Magnetic moments of K3B2V3O12 (P-62m)

The starting structure is that of K3B2Nb3O12 (P-62m), with Nb replaced by V.

Method
VASP relaxed the atoms and the lattice in PBE+U, with PBE PAW potentials (B, O, K_sv, V_pv), a 520 eV cutoff, Gaussian smearing of 0.05 eV, U = 3.25 eV on V d and 3×3×6 k-points along the computed cell's own vectors. r2SCAN was run once at that geometry, with no U, from the same starting spins. The spins are collinear and spin–orbit coupling is left out, so no moment has an orbital part. An atom's moment is the part within a sphere round it, so the atoms' moments needn't add up to the cell's.

Computing times, on virtual CPUs of a shared server
Method | k-points | Work | Runs | Total CPU time
PBE+U (VASP) | 3×3×6 | 1 cell of 20 atoms, relaxed | 3 | 28 min
r2SCAN (VASP) | 3×3×6 | 1 cell of 20 atoms, fixed geometry | 1 | 31 min
A total includes any relaxation, mostly from another method's geometry, and further runs for band edges, spin states, other properties or references, whose cells and meshes can differ.

A machine-learned potential finds that the relaxed structure, once disturbed, distorts and gains about 68 meV per atom or more. The PBE+U formation energy is against the pure elements, each relaxed by the same method but with no U on V. It includes the fitted corrections of Wang et al. (2021) that the Materials Project uses: −0.687 eV for each O and −1.700 eV for each V. In a test on known compounds, such values lay typically 0.05 eV per atom from measured enthalpies, and over 0.18 in one case of ten. It doesn't show whether the crystal is stable against other compounds.

Structure
The crystal is hexagonal, P-62m (No. 189), with a = 8.616 Å, c = 3.736 Å. These and the sites are of the conventional cell, and the computed one has 20 atoms.

Element | Site | Position | Spin moment in PBE+U (μB) | Spin moment in r2SCAN (μB)
B | 2c | 1/3, 2/3, 0 | 0.00 | 0.00
O | 6j | 0.3079, 0.4956, 0 | 0.00 | 0.00
O | 3g | 0, 0.7476, 1/2 | 0.00 | 0.00
O | 3f | 0, 0.1722, 0 | 0.00 | 0.00
K | 3g | 0, 0.4054, 1/2 | 0.00 | 0.00
V | 3f | 0, 0.7596, 0 | 0.00 | 0.00

Results
Net spin moment of the 20-atom cell: PBE+U gives 0.00 μB, r2SCAN gives 0.00 μB
Formation energy: PBE+U gives −2.410 eV/atom
Volume: PBE+U gives 12.01 Å³ per atom

In PBE+U the state given has no atom with a moment of 0.1 μB or more, and a gap at the computed k-points. Its spins started with sizes of 3 μB on V. The crystal was first relaxed from a start with parallel spins, and one other pattern of signs was then tried at that geometry. That ended with much the same moments as the first. An order that wasn't tried may lie lower. The relaxation kept the symmetry of the atoms and their starting spins. Any distortions of under 0.02 Å were then averaged out.